Ta2NbInC2 (P3m1)

This crystal was modelled from Ta2NbAlC2 (P3m1; itself made from Ta3AlC2 by substitution) by replacing Al by In.

The geometry is from PBE (GPAW, 550 eV cutoff) under symmetry constraints. Values from the machine-learned potential PET-OMAD-S follow a separate relaxation.

Computing times, on virtual CPUs of a shared server
Method | k-points | One run
PBE (GPAW) | 11×11×2 | 1.8 min on 6 CPUs
r2SCAN (VASP) | 11×11×2 | not given
PET-OMAD-S | n/a | under 1 s on 1 CPU
One run is the wall time to compute the 12-atom cell from scratch, at fixed geometry with those k-points, plus any analysis of its bands, orbitals and charges, which differs between methods.

The density of states is a broadened average over interpolated bands, and can be 20% or more from the value at the Fermi level itself. The formation energy's elemental references include diamond-cubic C.

The crystal is trigonal (P3m1). Its primitive cell in extended XYZ format, in Å:
12
Lattice="1.5708 2.7206 0 1.5708 -2.7206 0 0 0 -19.9217" pbc="T T T"
C 1.571 0.907 -8.634
C 1.571 0.907 -1.316
C 1.571 -0.907 -11.285
C 1.571 -0.907 -18.61
In 0 0 -4.988
In 0 0 -14.93
Nb 1.571 0.907 -12.484
Nb 0 0 -9.963
Ta 1.571 -0.907 -2.552
Ta 1.571 -0.907 -7.429
Ta 1.571 0.907 -17.376
Ta 0 0 -0.002

Property | PBE | PET-OMAD-S
Formation energy (eV/atom) | −0.538 | −0.546
Volume per atom (Å³) | 14.19 | 13.88
Bulk modulus (GPa) | n/a | 188
Density of states within 0.4 eV of E_F (states/eV per atom) | 0.31 | n/a

It has no band gap in PBE, and the states at the Fermi level are mainly Ta d and Nb d.

At 0 K, PET-OMAD-S finds no imaginary vibration in a supercell of 48 atoms.